Relaxed structures: Cu4Al3

Films of Cu4Al3 with (11-20) faces were cut to different thicknesses. Each has the bulk's composition, and bare surfaces. Indices refer to the conventional cell of the ordered crystal (R3m). On the cubic axes of the simpler crystal in which Al and Cu aren't told apart, (11-20) is of the type {110}. The in-plane lattice was held at the bulk's, and all atoms relaxed.

Cu4Al3 (R3m), relaxed in PBEsol:
{"group": "R3m", "cell": {"a": 2.72, "c": 42.953}, "sites": [["Al", "3a", 0, 0, 0.1404], ["Al", "3a", 0, 0, 0.7122], ["Al", "3a", 0, 0, 0.8613], ["Cu", "3a", 0, 0, 0.2864], ["Cu", "3a", 0, 0, 0.4266], ["Cu", "3a", 0, 0, 0.5742], ["Cu", "3a", 0, 0, 0.9988]]}

The (11-20) surface of Cu4Al3 (R3m), 4.1 Å film, relaxed in r2SCAN:
21
Lattice="14.4537 0.0061 0 -0.5142 4.6847 0 0 0 15.7211" pbc="T T F"
Al 1.946 0.904 6.411
Al 8.154 1.823 6.426
Al 5.76 2.96 6.422
Cu -0.235 2.232 6.646
Cu 3.597 4.27 6.614
Cu 10.326 0.526 6.659
Cu 12.013 3.697 6.7
Al 6.035 0.633 7.861
Cu 12.279 1.367 7.861
Cu 3.867 1.914 7.861
Cu 10.022 2.83 7.861
Al 1.678 3.247 7.861
Al 7.891 4.143 7.861
Cu -0.467 4.63 7.861
Cu 12.013 3.697 9.021
Cu 10.326 0.526 9.062
Cu -0.235 2.232 9.075
Cu 3.597 4.27 9.108
Al 1.946 0.904 9.311
Al 8.154 1.823 9.295
Al 5.76 2.96 9.299

The (11-20) surface of Cu4Al3 (R3m), 4.1 Å film, relaxed in PBEsol:
21
Lattice="14.4035 0.0011 0 -0.5141 4.6832 0 0 0 15.7211" pbc="T T F"
Al 1.934 0.926 6.394
Al 8.138 1.792 6.415
Al 5.728 2.956 6.407
Cu 3.578 4.285 6.615
Cu 10.3 0.485 6.662
Cu -0.242 2.252 6.652
Cu 11.973 3.694 6.702
Al 6.014 0.634 7.861
Cu 12.234 1.362 7.861
Cu 3.846 1.925 7.861
Cu 9.998 2.793 7.861
Al 1.666 3.268 7.861
Al 7.866 4.11 7.861
Cu -0.469 4.651 7.861
Cu 11.973 3.694 9.019
Cu 10.3 0.485 9.059
Cu -0.242 2.252 9.069
Cu 3.578 4.285 9.106
Al 1.934 0.926 9.327
Al 8.138 1.792 9.306
Al 5.728 2.956 9.314

The (11-20) surface of Cu4Al3 (R3m), 5.4 Å film, relaxed in r2SCAN:
28
Lattice="14.4537 0.0061 0 -0.5142 4.6847 0 0 0 17.0817" pbc="T T F"
Al 8.209 1.771 6.406
Al 5.762 3.005 6.406
Al 1.909 0.949 6.514
Cu 10.336 0.443 6.739
Cu 3.622 4.363 6.685
Cu 14.184 2.216 6.768
Cu 12 3.672 6.799
Cu 3.871 2.003 7.727
Al 1.686 3.304 7.735
Al 6.051 0.697 7.792
Cu 10.023 2.75 7.794
Al 7.897 4.078 7.783
Cu -0.481 4.599 7.808
Cu 12.251 1.329 7.88
Cu 11.993 3.671 9.202
Cu 10.28 0.407 9.288
Al 1.943 0.962 9.346
Al 8.154 1.736 9.299
Cu -0.224 2.256 9.273
Al 5.794 3.039 9.29
Cu 3.614 4.346 9.354
Cu 12.257 1.329 10.282
Cu 10.078 2.786 10.343
Cu 13.927 4.558 10.314
Cu 3.879 2.021 10.397
Al 1.652 3.291 10.568
Al 6.019 0.663 10.676
Al 7.952 4.114 10.676

The (11-20) surface of Cu4Al3 (R3m), 5.4 Å film, relaxed in PBEsol:
28
Lattice="14.4035 0.0011 0 -0.5141 4.6832 0 0 0 17.0817" pbc="T T F"
Al 8.195 1.735 6.38
Al 5.728 3.015 6.377
Al 1.899 0.971 6.494
Cu 10.31 0.399 6.747
Cu 3.602 4.383 6.694
Cu 14.13 2.236 6.779
Cu 11.957 3.657 6.807
Cu 3.854 2.025 7.734
Al 1.673 3.325 7.746
Al 6.029 0.71 7.794
Cu 9.995 2.703 7.797
Al 7.874 4.04 7.78
Cu -0.486 4.621 7.804
Cu 12.211 1.314 7.879
Cu 11.953 3.656 9.203
Cu 10.252 0.361 9.285
Al 1.93 0.984 9.336
Al 8.131 1.698 9.301
Cu -0.229 2.279 9.278
Al 5.772 3.052 9.288
Cu 3.597 4.366 9.348
Cu 12.214 1.315 10.275
Cu 10.053 2.74 10.334
Cu 13.873 4.577 10.303
Cu 3.859 2.041 10.388
Al 1.642 3.313 10.587
Al 5.985 0.673 10.704
Al 7.937 4.076 10.701

The (11-20) surface of Cu4Al3 (R3m), 6.8 Å film, relaxed in r2SCAN:
35
Lattice="14.4537 0.0061 0 -0.5142 4.6847 0 0 0 18.4423" pbc="T T F"
Al 1.874 0.967 6.429
Al 8.29 1.745 6.362
Al 5.714 3.027 6.351
Cu 3.59 4.374 6.637
Cu 10.369 0.414 6.745
Cu 14.167 2.229 6.764
Cu 12.02 3.672 6.845
Al 6.042 0.693 7.758
Cu 3.851 2.013 7.762
Al 1.67 3.329 7.759
Al 7.903 4.044 7.773
Cu 10.057 2.719 7.877
Cu -0.489 4.635 7.903
Cu 12.262 1.324 7.967
Cu 10.309 0.354 9.221
Al 1.959 0.996 9.221
Al 8.18 1.681 9.221
Cu -0.226 2.289 9.221
Al 5.726 3.041 9.221
Cu 12.008 3.665 9.221
Cu 3.607 4.373 9.221
Cu 12.262 1.324 10.476
Cu -0.489 4.635 10.539
Cu 10.057 2.719 10.565
Al 6.042 0.693 10.684
Cu 3.851 2.013 10.68
Al 1.67 3.329 10.683
Al 7.903 4.044 10.67
Cu 12.02 3.672 11.597
Cu 10.369 0.414 11.697
Cu 14.167 2.229 11.678
Cu 3.59 4.374 11.806
Al 1.874 0.967 12.014
Al 8.29 1.745 12.08
Al 5.714 3.027 12.091

The (11-20) surface of Cu4Al3 (R3m), 6.8 Å film, relaxed in PBEsol:
35
Lattice="14.4035 0.0011 0 -0.5141 4.6832 0 0 0 18.4423" pbc="T T F"
Al 8.283 1.725 6.336
Al 5.674 3.032 6.322
Al 1.86 0.975 6.411
Cu 3.568 4.391 6.65
Cu 10.346 0.384 6.755
Cu 14.111 2.233 6.77
Cu 11.981 3.66 6.85
Al 6.021 0.705 7.753
Cu 3.83 2.026 7.762
Al 1.657 3.337 7.754
Al 7.878 4.021 7.764
Cu 10.03 2.695 7.883
Cu -0.49 4.643 7.909
Cu 12.221 1.314 7.973
Cu 10.276 0.327 9.221
Al 1.951 1.008 9.221
Al 8.162 1.662 9.221
Cu -0.228 2.298 9.221
Al 5.694 3.044 9.221
Cu 11.968 3.655 9.221
Cu 3.591 4.385 9.221
Cu 12.221 1.314 10.47
Cu -0.49 4.643 10.533
Cu 10.03 2.695 10.559
Al 6.021 0.705 10.689
Cu 3.83 2.026 10.68
Al 1.657 3.337 10.688
Al 7.878 4.021 10.679
Cu 11.981 3.66 11.592
Cu 10.346 0.384 11.688
Cu 14.111 2.233 11.672
Cu 3.568 4.391 11.792
Al 1.86 0.975 12.031
Al 8.283 1.725 12.106
Al 5.674 3.032 12.121
